YTl2BiSe4 (P2/m)

YTl2BiSe4 was modelled from YTl2BiS4 (P2/m) by replacing S by Se.

How was it computed?
Our DFT code relaxed the cell in r2SCAN, with our DFT code's soft PAW datasets, plane waves to 500 eV, Gaussian smearing of 0.02 eV. That geometry also served for G0W0@PBEsol (VASP). A copy was also relaxed with PBEsol (our DFT code).

Computing times, on virtual CPUs of a shared AMD EPYC server
Method | k-points | One run
r2SCAN (our DFT code) | 4×6×3 | 68 s on 1 CPU
PBEsol (our DFT code) | 4×6×3 | 34 s on 1 CPU
LAK (VASP) | 4×6×3 | not given
HSE06 (VASP) | 2×3×2 | not given
G0W0@PBEsol (VASP) | 2×4×2 | not given
evGW0@r2SCAN (VASP) | 2×4×2 | not given
One run is the wall time to compute the 8-atom cell from scratch, at fixed geometry with those k-points, plus any analysis of its bands, orbitals and charges, which differs between methods.

The G0W0@PBEsol gap is rough, as its basis and k-mesh aren't fully converged. Spin-orbit coupling is left out of the properties listed below, though the crystal holds Bi and Tl.

Where are the atoms?
The crystal is monoclinic (P2/m). Its primitive cell in extended XYZ format, in Å:
8
Lattice="7.3411 0 -0.0008 0 4.2184 0 -2.429 0 7.6806" pbc="T T T"
Se -0.033 0 5.428
Se 4.945 0 2.251
Se 1.177 2.109 2.216
Se 3.735 2.109 5.464
Y -1.215 2.109 3.84
Tl 0 0 0
Tl 3.671 2.109 0
Bi 2.456 0 3.84

What does the calculation predict?
Property | Method and value
Band gap (eV) | r2SCAN gives 0.81, G0W0@PBEsol gives 0.98, PBEsol gives 0.26
Formation energy (eV/atom) | r2SCAN gives −1.063, PBEsol gives −0.892
Volume per atom (Å³) | r2SCAN gives 29.73, PBEsol gives 28.41
Mean static permittivity | r2SCAN gives 47.4
Bulk modulus (GPa) | PBEsol gives 44

In r2SCAN the gap is indirect; the valence edge is mainly Se p and Tl s; the conduction edge is mainly Tl p and Bi p. The self-consistent evGW0@r2SCAN in the program VASP gives a band gap of 0.97 eV. HLE16 in the program VASP disagrees on the band gap, giving 1.59 eV.

What is known of its stability?
At 0 K, r2SCAN finds no imaginary vibration at the zone centre.